Relaxed structures: Ag2Cu7

One point defect at a time was put into Ag2Cu7: Cu vacancy (next to 4 Ag and 7 Cu); Cu vacancy (next to 3 Ag and 9 Cu); N interstitial. The perfect cell has 27 atoms. Its lattice was held, and the atoms relaxed.

Ag2Cu7 (C2/m), relaxed in r2SCAN+rVV10:
{"group": "C2/m", "cell": {"a": 10.704, "b": 2.654, "c": 8.277, "beta": 105.0}, "sites": [["Ag", "4i", 0.1522, 0.5, 0.5578], ["Cu", "2a", 0, 0, 0], ["Cu", "4i", 0.0057, 0, 0.2992], ["Cu", "4i", 0.1659, 0.5, 0.8978], ["Cu", "4i", 0.1702, 0.5, 0.2054]]}

A neutral Cu vacancy (next to 4 Ag and 7 Cu) in Ag2Cu7 (C2/m), 27-atom cell, relaxed in r2SCAN:
26
Lattice="-5.3823 -3.9958 0.0142 5.3823 -3.9958 -0.0142 -2.1356 0 8.0437" pbc="T T T"
Cu 5.368 -4.005 -0.014
Cu -0.014 -2.655 0
Cu -0.012 -5.328 0.054
Cu 3.337 -5.328 0.811
Cu -1.984 -6.654 0.855
Cu -1.984 -4.002 0.855
Cu -3.965 -5.328 1.664
Cu 1.357 -3.993 1.667
Cu -4.026 -2.666 1.681
Cu -0.577 -2.611 2.392
Cu -0.577 -0.053 2.392
Ag -2.507 -6.654 3.532
Ag -2.507 -4.002 3.532
Ag -2.609 -1.332 3.566
Ag 0.408 -6.654 4.409
Ag 0.408 -4.001 4.409
Ag 0.508 -1.332 4.485
Cu 3.84 -4.008 5.624
Cu -1.542 -2.651 5.638
Cu -1.568 -5.328 5.663
Cu 1.827 -5.328 6.352
Cu -3.526 -3.982 6.409
Cu 1.856 -2.678 6.395
Cu -0.145 -6.665 7.228
Cu -5.494 -5.328 7.248
Cu -0.145 -3.991 7.228

A neutral Cu vacancy (next to 4 Ag and 7 Cu) in Ag2Cu7 (C2/m), 27-atom cell, relaxed in PBEsol:
26
Lattice="-5.3842 -3.9713 -0.0052 5.3842 -3.9713 0.0052 -2.1077 0 7.939" pbc="T T T"
Cu -0.013 -2.638 -0.001
Cu -0.013 -0.01 -0.001
Cu -0.014 -5.295 0.058
Cu -1.986 -6.613 0.842
Cu 3.339 -5.295 0.815
Cu -1.986 -3.977 0.842
Cu -3.968 -5.295 1.647
Cu 1.355 -3.969 1.668
Cu -4.029 -2.65 1.662
Cu -0.584 -2.596 2.378
Cu -0.584 -0.051 2.378
Ag -2.505 -6.612 3.49
Ag -2.505 -3.978 3.49
Ag -2.61 -1.324 3.517
Ag 0.43 -6.612 4.353
Ag 0.43 -3.978 4.353
Ag 0.534 -1.324 4.427
Cu -1.508 -2.632 5.546
Cu -1.534 -5.295 5.579
Cu 3.876 -3.987 5.552
Cu 1.856 -5.295 6.267
Cu -3.497 -3.956 6.302
Cu 1.887 -2.663 6.307
Cu -0.115 -6.625 7.136
Cu -5.466 -5.295 7.137
Cu -0.115 -3.965 7.136

A neutral Cu vacancy (next to 4 Ag and 7 Cu) in Ag2Cu7 (C2/m), 27-atom cell, relaxed in r2SCAN+rVV10:
26
Lattice="-5.3519 -3.9804 0.0131 5.3519 -3.9804 -0.0131 -2.1221 0 8.0002" pbc="T T T"
Cu -0.014 -5.307 0.055
Cu 3.316 -5.307 0.808
Cu -1.972 -6.627 0.855
Cu -1.972 -3.987 0.855
Cu -3.944 -5.307 1.659
Cu 1.344 -3.981 1.665
Cu -4.008 -2.653 1.678
Cu -0.576 -2.601 2.383
Cu -0.576 -0.053 2.383
Ag -2.492 -6.627 3.515
Ag -2.492 -3.987 3.515
Ag -2.593 -1.327 3.549
Ag 0.407 -6.627 4.38
Ag 0.407 -3.987 4.38
Ag 0.508 -1.327 4.459
Cu -1.554 -5.307 5.631
Cu 3.824 -3.994 5.59
Cu -1.528 -2.64 5.603
Cu 1.817 -5.307 6.312
Cu -3.504 -3.965 6.368
Cu 1.847 -2.669 6.355
Cu -0.141 -6.64 7.19
Cu -5.459 -5.307 7.208
Cu -0.141 -3.974 7.19
Cu -2.137 -2.643 7.999
Cu -2.137 -0.011 7.999

A neutral Cu vacancy (next to 3 Ag and 9 Cu) in Ag2Cu7 (C2/m), 27-atom cell, relaxed in r2SCAN:
26
Lattice="-5.3823 -3.9958 0.0142 5.3823 -3.9958 -0.0142 -2.1356 0 8.0437" pbc="T T T"
Cu 0.023 -5.328 0.007
Cu -1.993 -6.652 0.824
Cu -1.993 -4.003 0.824
Cu -2.001 -1.332 0.799
Cu -4 -5.328 1.641
Cu 1.405 -3.99 1.631
Cu -3.977 -2.669 1.646
Cu -0.551 -5.328 2.436
Cu -5.951 -3.981 2.413
Cu -0.568 -2.678 2.399
Ag -2.568 -1.332 3.538
Ag -2.596 -6.658 3.56
Ag -2.596 -3.998 3.56
Ag 0.486 -6.654 4.542
Ag 0.486 -4.002 4.542
Ag 0.41 -1.332 4.486
Cu -1.548 -5.328 5.638
Cu 3.776 -4.003 5.63
Cu -1.606 -2.657 5.644
Cu -3.528 -6.627 6.411
Cu -3.528 -4.028 6.411
Cu -0.122 -3.987 7.211
Cu -5.504 -2.673 7.226
Cu -0.157 -1.332 7.208
Cu 3.219 -4.01 8.008
Cu -2.163 -2.65 8.023

A neutral Cu vacancy (next to 3 Ag and 9 Cu) in Ag2Cu7 (C2/m), 27-atom cell, relaxed in PBEsol:
26
Lattice="-5.3842 -3.9713 -0.0052 5.3842 -3.9713 0.0052 -2.1077 0 7.939" pbc="T T T"
Cu 0.02 -5.295 0.006
Cu -1.995 -6.613 0.811
Cu -1.995 -3.978 0.811
Cu -2 -1.324 0.785
Cu -4.003 -5.295 1.623
Cu 1.402 -3.967 1.631
Cu -3.982 -2.652 1.626
Cu -0.56 -5.295 2.423
Cu -5.959 -3.957 2.383
Cu -0.575 -2.662 2.388
Ag -2.595 -6.617 3.511
Ag -2.595 -3.973 3.511
Ag -2.569 -1.324 3.488
Ag 0.442 -1.324 4.43
Ag 0.512 -6.613 4.481
Ag 0.512 -3.977 4.481
Cu -1.514 -5.295 5.544
Cu 3.815 -3.979 5.555
Cu -1.569 -2.64 5.55
Cu -3.498 -6.59 6.306
Cu -3.498 -4 6.306
Cu -0.092 -3.965 7.118
Cu -5.476 -2.654 7.113
Cu -0.126 -1.324 7.117
Cu 3.252 -3.984 7.924
Cu -2.133 -2.635 7.919

A neutral Cu vacancy (next to 3 Ag and 9 Cu) in Ag2Cu7 (C2/m), 27-atom cell, relaxed in r2SCAN+rVV10:
26
Lattice="-5.3519 -3.9804 0.0131 5.3519 -3.9804 -0.0131 -2.1221 0 8.0002" pbc="T T T"
Cu 0.024 -5.307 0.007
Cu -1.981 -6.625 0.821
Cu -1.981 -3.989 0.821
Cu -1.989 -1.327 0.794
Cu -3.978 -5.307 1.635
Cu 1.396 -3.973 1.625
Cu -3.956 -2.661 1.638
Cu -0.548 -5.307 2.43
Cu -5.919 -3.965 2.406
Cu -0.567 -2.669 2.393
Ag -2.582 -6.632 3.541
Ag -2.582 -3.983 3.541
Ag -2.558 -1.327 3.517
Ag 0.487 -6.628 4.519
Ag 0.487 -3.986 4.519
Ag 0.411 -1.327 4.461
Cu -1.536 -5.307 5.602
Cu 3.754 -3.991 5.595
Cu -1.598 -2.643 5.608
Cu -3.506 -6.602 6.373
Cu -3.506 -4.012 6.373
Cu -0.116 -3.973 7.169
Cu -5.468 -2.661 7.182
Cu -0.154 -1.327 7.168
Cu 3.202 -3.995 7.964
Cu -2.15 -2.639 7.977

A neutral N interstitial in Ag2Cu7 (C2/m), 27-atom cell, relaxed in r2SCAN:
28
Lattice="-5.3823 -3.9958 0.0142 5.3823 -3.9958 -0.0142 -2.1356 0 8.0437" pbc="T T T"
Cu 0.018 -2.616 0.049
Cu 3.369 -5.298 0.82
Cu -2.014 -3.93 0.834
Cu 3.234 -2.616 0.811
N -0.312 -6.612 1.311
Cu -3.999 -5.301 1.724
Cu 1.384 -3.928 1.71
Cu -3.847 -2.616 1.733
Cu -0.615 -5.156 2.511
Cu -0.626 -2.616 2.461
Cu -0.615 -0.077 2.511
Ag -2.6 -6.612 3.62
Ag -2.611 -3.947 3.648
Ag -2.611 -1.285 3.648
Ag 0.429 -6.612 4.532
Ag 0.44 -3.94 4.547
Ag 0.44 -1.292 4.547
Cu -1.567 -7.943 5.661
Cu -1.567 -5.281 5.661
Cu -1.563 -2.616 5.693
Cu -3.536 -6.612 6.405
Cu 1.855 -5.294 6.407
Cu -3.527 -3.935 6.421
Cu -0.125 -6.612 7.217
Cu -5.524 -5.269 7.242
Cu -0.142 -3.96 7.228
Cu -2.129 -5.209 8.04
Cu -2.129 -0.024 8.04

A neutral N interstitial in Ag2Cu7 (C2/m), 27-atom cell, relaxed in PBEsol:
28
Lattice="-5.3842 -3.9713 -0.0052 5.3842 -3.9713 0.0052 -2.1077 0 7.939" pbc="T T T"
Cu 0.015 -2.6 0.048
Cu 3.369 -5.265 0.831
Cu -2.015 -3.907 0.826
Cu 3.24 -2.6 0.826
N -0.313 -6.572 1.287
Cu -4.004 -5.265 1.701
Cu 1.38 -3.906 1.707
Cu -3.863 -2.6 1.71
Cu -0.625 -2.6 2.45
Cu -0.618 -5.134 2.496
Cu -0.618 -0.067 2.496
Ag -2.598 -6.572 3.568
Ag -2.609 -3.922 3.593
Ag -2.609 -1.278 3.593
Ag 0.456 -6.572 4.473
Ag 0.47 -3.916 4.491
Ag 0.47 -1.285 4.491
Cu -1.532 -7.897 5.568
Cu -1.532 -5.246 5.568
Cu -1.529 -2.6 5.599
Cu -3.503 -6.572 6.307
Cu 1.884 -5.263 6.323
Cu -3.5 -3.908 6.318
Cu -0.1 -6.572 7.13
Cu -5.495 -5.238 7.133
Cu -0.11 -3.933 7.138
Cu -2.103 -5.172 7.933
Cu -2.103 -0.029 7.933

A neutral N interstitial in Ag2Cu7 (C2/m), 27-atom cell, relaxed in r2SCAN+rVV10:
28
Lattice="-5.3519 -3.9804 0.0131 5.3519 -3.9804 -0.0131 -2.1221 0 8.0002" pbc="T T T"
Cu 0.02 -2.606 0.05
Cu 3.351 -5.276 0.816
Cu -2.001 -3.917 0.83
Cu 3.211 -2.606 0.809
N -0.31 -6.587 1.303
Cu -3.979 -5.276 1.72
Cu 1.373 -3.917 1.707
Cu -3.823 -2.606 1.73
Cu -0.616 -5.138 2.503
Cu -0.625 -2.606 2.452
Cu -0.616 -0.075 2.503
Ag -2.586 -6.587 3.599
Ag -2.598 -3.932 3.631
Ag -2.598 -1.281 3.631
Ag 0.427 -6.587 4.503
Ag 0.441 -3.925 4.522
Ag 0.441 -1.288 4.522
Cu -1.554 -7.912 5.625
Cu -1.554 -5.261 5.625
Cu -1.55 -2.606 5.658
Cu -3.512 -6.587 6.37
Cu 1.846 -5.275 6.368
Cu -3.506 -3.918 6.381
Cu -0.125 -6.587 7.179
Cu -5.49 -5.248 7.199
Cu -0.138 -3.945 7.186
Cu -2.114 -5.187 7.995
Cu -2.114 -0.026 7.995
